Relaxed structures: Hf4C2AsS

Films of Hf4C2AsS with (11-20) faces were cut to different thicknesses. Each has the bulk's composition, and bare surfaces. The in-plane lattice was held at the bulk's, and all atoms relaxed.

The (11-20) surface of Hf4C2AsS (P-6m2), 5.0 Å film, relaxed in r2SCAN:
24
Lattice="12.2016 0 0 0 5.9009 0 0 0 16.3622" pbc="T T F"
As 0 2.631 6.117
S 6.101 1.196 6.316
Hf 1.975 0.892 6.561
Hf 10.226 0.892 6.561
Hf 4.254 3.081 6.595
Hf 7.948 3.081 6.595
C 3.091 4.914 6.666
C 9.111 4.914 6.666
As 0 0.024 8.181
Hf 4.409 0.027 8.181
Hf 7.793 0.027 8.181
C 3.085 1.989 8.181
C 9.117 1.989 8.181
Hf 1.776 3.912 8.181
S 6.101 3.928 8.181
Hf 10.426 3.912 8.181
C 3.091 4.914 9.696
C 9.111 4.914 9.696
Hf 1.975 0.892 9.802
Hf 10.226 0.892 9.802
Hf 4.254 3.081 9.767
Hf 7.948 3.081 9.767
S 6.101 1.196 10.046
As 0 2.631 10.245

The (11-20) surface of Hf4C2AsS (P-6m2), 5.0 Å film, relaxed in PBEsol:
24
Lattice="12.2119 0 0 0 5.8253 0 0 0 16.3622" pbc="T T F"
As 0 2.608 6.215
S 6.106 1.164 6.343
Hf 1.995 0.886 6.581
Hf 10.217 0.886 6.581
Hf 4.28 3.033 6.61
Hf 7.932 3.033 6.61
C 3.107 4.851 6.662
C 9.105 4.851 6.662
As 0 0.048 8.181
Hf 4.424 0.036 8.181
Hf 7.788 0.036 8.181
C 3.112 1.962 8.181
C 9.1 1.962 8.181
Hf 1.794 3.861 8.181
S 6.106 3.868 8.181
Hf 10.418 3.861 8.181
C 3.107 4.851 9.7
C 9.105 4.851 9.7
Hf 1.995 0.886 9.781
Hf 10.217 0.886 9.781
Hf 4.28 3.033 9.752
Hf 7.932 3.033 9.752
S 6.106 1.164 10.02
As 0 2.608 10.147

The (11-20) surface of Hf4C2AsS (P-6m2), 6.7 Å film, relaxed in r2SCAN:
32
Lattice="12.2016 0 0 0 5.9009 0 0 0 18.0433" pbc="T T F"
As 0 2.689 6.106
S 6.101 1.22 6.302
Hf 1.902 0.869 6.607
Hf 10.299 0.869 6.607
C 3.107 4.911 6.637
C 9.095 4.911 6.637
Hf 4.3 3.095 6.681
Hf 7.901 3.095 6.681
C 3.063 1.962 8.135
C 9.138 1.962 8.135
Hf 1.815 3.88 8.112
Hf 10.386 3.88 8.112
As 0 5.847 8.115
Hf 4.337 0.048 8.162
Hf 7.864 0.048 8.162
S 6.101 3.987 8.191
Hf 1.815 0.929 9.932
Hf 10.386 0.929 9.932
S 6.101 1.037 9.852
As 0 2.897 9.929
Hf 4.337 2.998 9.881
Hf 7.864 2.998 9.881
C 3.063 4.913 9.909
C 9.138 4.913 9.909
Hf 4.3 0.145 11.362
Hf 7.901 0.145 11.362
C 3.107 1.961 11.407
C 9.095 1.961 11.407
Hf 1.902 3.82 11.437
Hf 10.299 3.82 11.437
S 6.101 4.17 11.741
As 0 5.639 11.937

The (11-20) surface of Hf4C2AsS (P-6m2), 6.7 Å film, relaxed in PBEsol:
32
Lattice="12.2119 0 0 0 5.8253 0 0 0 18.0433" pbc="T T F"
As 0 2.672 6.22
S 6.106 1.175 6.353
Hf 1.929 0.87 6.623
Hf 10.283 0.87 6.623
Hf 4.311 3.035 6.695
Hf 7.901 3.035 6.695
C 3.119 4.849 6.651
C 9.093 4.849 6.651
Hf 1.83 3.84 8.128
Hf 10.382 3.84 8.128
As 0 5.796 8.118
Hf 4.358 0.044 8.172
Hf 7.854 0.044 8.172
C 3.078 1.939 8.156
C 9.134 1.939 8.156
S 6.106 3.923 8.198
S 6.106 1.011 9.846
Hf 1.83 0.927 9.916
Hf 10.382 0.927 9.916
As 0 2.883 9.925
Hf 4.358 2.957 9.872
Hf 7.854 2.957 9.872
C 3.078 4.852 9.887
C 9.134 4.852 9.887
Hf 4.311 0.122 11.349
Hf 7.901 0.122 11.349
C 3.119 1.936 11.392
C 9.093 1.936 11.392
Hf 1.929 3.782 11.421
Hf 10.283 3.782 11.421
S 6.106 4.087 11.69
As 0 5.585 11.823

The (11-20) surface of Hf4C2AsS (P-6m2), 8.4 Å film, relaxed in r2SCAN:
40
Lattice="12.2016 0 0 0 5.9009 0 0 0 19.7244" pbc="T T F"
As 0 2.671 6.057
S 6.101 1.191 6.301
Hf 1.93 0.899 6.562
Hf 10.272 0.899 6.562
Hf 4.267 3.064 6.631
Hf 7.934 3.064 6.631
C 3.108 4.911 6.656
C 9.093 4.911 6.656
Hf 4.344 0.014 8.14
Hf 7.857 0.014 8.14
C 3.081 1.973 8.138
C 9.12 1.973 8.138
Hf 1.807 3.911 8.132
Hf 10.395 3.911 8.132
As 0 5.897 8.095
S 6.101 3.946 8.161
Hf 1.898 0.965 9.862
S 6.101 1.025 9.862
Hf 10.304 0.965 9.862
As 0 2.904 9.862
Hf 4.297 2.989 9.862
Hf 7.905 2.989 9.862
C 3.078 4.924 9.862
C 9.123 4.924 9.862
Hf 4.344 0.014 11.584
Hf 7.857 0.014 11.584
C 3.081 1.973 11.586
C 9.12 1.973 11.586
Hf 1.807 3.911 11.593
S 6.101 3.946 11.563
Hf 10.395 3.911 11.593
As 0 5.897 11.63
Hf 4.267 3.064 13.093
Hf 7.934 3.064 13.093
C 3.108 4.911 13.068
C 9.093 4.911 13.068
Hf 1.93 0.899 13.162
Hf 10.272 0.899 13.162
S 6.101 1.191 13.423
As 0 2.671 13.668

The (11-20) surface of Hf4C2AsS (P-6m2), 8.4 Å film, relaxed in PBEsol:
40
Lattice="12.2119 0 0 0 5.8253 0 0 0 19.7244" pbc="T T F"
As 0 2.641 6.169
S 6.106 1.153 6.351
Hf 1.948 0.889 6.603
Hf 10.264 0.889 6.603
Hf 4.296 3.023 6.665
Hf 7.916 3.023 6.665
C 3.12 4.847 6.669
C 9.092 4.847 6.669
As 0 0.009 8.117
Hf 1.825 3.862 8.15
Hf 10.387 3.862 8.15
Hf 4.364 0.019 8.165
Hf 7.848 0.019 8.165
C 3.096 1.948 8.158
C 9.116 1.948 8.158
S 6.106 3.892 8.186
Hf 1.911 0.952 9.862
S 6.106 1.012 9.862
Hf 10.301 0.952 9.862
As 0 2.873 9.862
Hf 4.316 2.945 9.862
Hf 7.896 2.945 9.862
C 3.088 4.859 9.862
C 9.124 4.859 9.862
S 6.106 3.892 11.539
As 0 0.009 11.607
Hf 4.364 0.019 11.559
Hf 7.848 0.019 11.559
C 3.096 1.948 11.566
C 9.116 1.948 11.566
Hf 1.825 3.862 11.575
Hf 10.387 3.862 11.575
Hf 1.948 0.889 13.121
Hf 10.264 0.889 13.121
Hf 4.296 3.023 13.06
Hf 7.916 3.023 13.06
C 3.12 4.847 13.055
C 9.092 4.847 13.055
S 6.106 1.153 13.373
As 0 2.641 13.556
